Relaxed structures: Ag2ZnAsS4

In Ag2ZnAsS4, a fraction x of the S atoms was replaced by Se. Every composition used one cell of 8 atoms with 4 of these sites, and the atoms and the lattice relaxed.

Ag2ZnAsS4 (I-4), relaxed in PBEsol (VASP):
{"group": "I-4", "cell": {"a": 5.686, "c": 10.681}, "sites": [["Ag", "2a", 0, 0, 0], ["Ag", "2d", 0, 0.5, 0.75], ["As", "2c", 0, 0.5, 0.25], ["S", "8g", 0.2283, 0.2477, 0.3764], ["Zn", "2b", 0, 0, 0.5]]}

Ag2ZnAsSe2S2 (C2), relaxed in PBEsol (VASP):
{"group": "C2", "cell": {"a": 8.173, "b": 10.952, "c": 5.777, "beta": 134.2}, "sites": [["Ag", "2a", 0, 0.9845, 0], ["Ag", "2b", 0, 0.7642, 0.5], ["As", "2b", 0, 0.2565, 0.5], ["S", "4c", 0.2255, 0.3765, 0.9806], ["Se", "4c", 0.2491, 0.6228, 0.4864], ["Zn", "2a", 0, 0.4962, 0]]}

Ag2ZnAsSe3S (P1), relaxed in PBEsol (VASP):
8
Lattice="-2.9482 2.9067 5.5228 2.9776 -2.9769 5.5755 2.9299 2.9584 -5.56" pbc="T T T"
S 1.608 1.494 -1.373
Ag 0.047 0.084 -0.086
Zn 2.901 2.89 -0.03
Se 1.449 4.311 1.327
As -0.042 2.949 2.791
Ag 3.028 -0.125 2.859
Se 1.379 1.41 4.181
Se 1.452 -1.424 6.935

Ag2ZnAsSe4 (I-4), relaxed in r2SCAN (VASP):
{"group": "I-4", "cell": {"a": 6.036, "c": 11.238}, "sites": [["Ag", "2a", 0, 0, 0], ["Ag", "2d", 0, 0.5, 0.75], ["As", "2c", 0, 0.5, 0.25], ["Se", "8g", 0.228, 0.2477, 0.3769], ["Zn", "2b", 0, 0, 0.5]]}

Ag2ZnAsSe4 (I-4), relaxed in PBEsol (VASP):
{"group": "I-4", "cell": {"a": 5.952, "c": 11.258}, "sites": [["Ag", "2a", 0, 0, 0], ["Ag", "2d", 0, 0.5, 0.75], ["As", "2c", 0, 0.5, 0.25], ["Se", "8g", 0.2336, 0.2464, 0.3774], ["Zn", "2b", 0, 0, 0.5]]}
